Relaxed structures: InGaP2

Shear strain was applied to InGaP2 between [001] and [100]. The strain is the decrease of the right angle between them, in hundredths of a radian. Indices refer to the conventional cell of the ordered crystal (Pmn21). Only the atoms relaxed in the strained cells.

InGaP2 (Pmn21), +1.5% shear strain between [001] and [100], relaxed in PBEsol (VASP):
{"group": "Pc", "cell": {"a": 3.982, "b": 6.942, "c": 7.606, "beta": 120.7}, "sites": [["Ga", "2a", 0.5007, 0.0778, 0.5], ["In", "2a", 0.0017, 0.4105, 0.0003], ["P", "2a", 0.1337, 0.0668, 0.1348], ["P", "2a", 0.6139, 0.3979, 0.6148]]}

InGaP2 (Pmn21), +3% shear strain between [001] and [100], relaxed in PBEsol (VASP):
{"group": "Pc", "cell": {"a": 3.982, "b": 6.942, "c": 7.555, "beta": 120.07}, "sites": [["Ga", "2a", 0.5012, 0.0777, 0.5], ["In", "2a", 0.0032, 0.4106, 0.0003], ["P", "2a", 0.1326, 0.0669, 0.1349], ["P", "2a", 0.6131, 0.3978, 0.6148]]}

InGaP2 (Pmn21), +4.5% shear strain between [001] and [100], relaxed in PBEsol (VASP):
{"group": "Pc", "cell": {"a": 3.983, "b": 6.942, "c": 7.505, "beta": 119.44}, "sites": [["Ga", "2a", 0.5018, 0.0776, 0.5], ["In", "2a", 0.0045, 0.4107, 0.0002], ["P", "2a", 0.1315, 0.0671, 0.1349], ["P", "2a", 0.6122, 0.3976, 0.6149]]}
